Relaxed structures: Sc2GeSiO7

In Sc2GeSiO7, every Si atom was replaced by Ti, Sn or Hf. Each began in the structure of Sc2GeSiO7, and the atoms and the lattice relaxed within its symmetry.

Sc2GeSiO7 (Cm), relaxed in AM05 (Quantum ESPRESSO):
{"group": "Cm", "cell": {"a": 6.488, "b": 8.633, "c": 4.831, "beta": 102.51}, "sites": [["Ge", "2a", 0.2398, 0, 0.4031], ["O", "2a", 0.086, 0.5, 0.2964], ["O", "2a", 0.3978, 0, 0.7476], ["O", "2a", 0.487, 0.5, 0.4746], ["O", "4b", 0.2413, 0.1705, 0.2047], ["O", "4b", 0.2675, 0.3435, 0.7882], ["Sc", "4b", 0.4996, 0.191, 0.9998], ["Si", "2a", 0.2726, 0.5, 0.5929]]}

Sc2GeTiO7 (Cm), relaxed in PBE (VASP):
{"group": "Cm", "cell": {"a": 6.507, "b": 8.896, "c": 5.109, "beta": 101.92}, "sites": [["Ge", "2a", 0.238, 0, 0.399], ["O", "2a", 0.0028, 0, 0.5188], ["O", "2a", 0.0836, 0.5, 0.2513], ["O", "2a", 0.428, 0, 0.71], ["O", "4b", 0.2325, 0.166, 0.2055], ["O", "4b", 0.2653, 0.3271, 0.8048], ["Sc", "4b", 0.0018, 0.3111, 0.9996], ["Ti", "2a", 0.2484, 0.5, 0.601]]}

Sc2GeSnO7 (Cm), relaxed in PBE (VASP):
{"group": "Cm", "cell": {"a": 6.618, "b": 8.953, "c": 5.245, "beta": 102.29}, "sites": [["Ge", "2a", 0.2252, 0, 0.4006], ["O", "2a", 0.0278, 0, 0.5706], ["O", "2a", 0.093, 0.5, 0.2171], ["O", "2a", 0.4353, 0, 0.6893], ["O", "4b", 0.2277, 0.164, 0.2101], ["O", "4b", 0.2584, 0.315, 0.8083], ["Sc", "4b", 0.0051, 0.3066, 0.9968], ["Sn", "2a", 0.2364, 0.5, 0.5922]]}

Sc2GeHfO7 (Cm), relaxed in PBE (VASP):
{"group": "Cm", "cell": {"a": 6.635, "b": 8.889, "c": 5.285, "beta": 102.03}, "sites": [["Ge", "2a", 0.2356, 0, 0.3995], ["Hf", "2a", 0.2403, 0.5, 0.5954], ["O", "2a", 0.0122, 0, 0.5224], ["O", "2a", 0.0803, 0.5, 0.2275], ["O", "2a", 0.4314, 0, 0.6967], ["O", "4b", 0.2331, 0.1672, 0.2135], ["O", "4b", 0.263, 0.3184, 0.8146], ["Sc", "4b", 0.0039, 0.3086, 0.0011]]}

Sc2GeHfO7 (Cm), relaxed in AM05 (Quantum ESPRESSO):
{"group": "Cm", "cell": {"a": 6.58, "b": 8.797, "c": 5.244, "beta": 101.72}, "sites": [["Ge", "2a", 0.2389, 0, 0.3991], ["Hf", "2a", 0.24, 0.5, 0.5943], ["O", "2a", 0.0131, 0, 0.5202], ["O", "2a", 0.0767, 0.5, 0.2271], ["O", "2a", 0.4312, 0, 0.699], ["O", "4b", 0.2346, 0.1686, 0.2143], ["O", "4b", 0.2623, 0.3176, 0.8148], ["Sc", "4b", 0.0032, 0.3083, 0.0011]]}

Sc2GeTiO7 (Cm), held on the lattice of Sc2GeSiO7, relaxed in r2SCAN (VASP):
{"group": "Cm", "cell": {"a": 6.536, "b": 8.624, "c": 4.817, "beta": 102.6}, "sites": [["Ge", "2a", 0.2312, 0, 0.4119], ["O", "2a", 0.0115, 0, 0.5539], ["O", "2a", 0.0967, 0.5, 0.237], ["O", "2a", 0.4361, 0, 0.7127], ["O", "4b", 0.2373, 0.1665, 0.213], ["O", "4b", 0.252, 0.3163, 0.7847], ["Sc", "4b", 0.0001, 0.3058, 0.9955], ["Ti", "2a", 0.2457, 0.5, 0.5982]]}

Sc2GeTiO7 (Cm), held on the lattice of Sc2GeSiO7, relaxed in PBE (VASP):
{"group": "Cm", "cell": {"a": 6.569, "b": 8.702, "c": 4.863, "beta": 102.77}, "sites": [["Ge", "2a", 0.2325, 0, 0.4074], ["O", "2a", 0.0084, 0, 0.5419], ["O", "2a", 0.0913, 0.5, 0.2408], ["O", "2a", 0.4343, 0, 0.7144], ["O", "4b", 0.2368, 0.1676, 0.2111], ["O", "4b", 0.2556, 0.3192, 0.791], ["Sc", "4b", 0.0005, 0.3071, 0.9962], ["Ti", "2a", 0.2478, 0.5, 0.599]]}
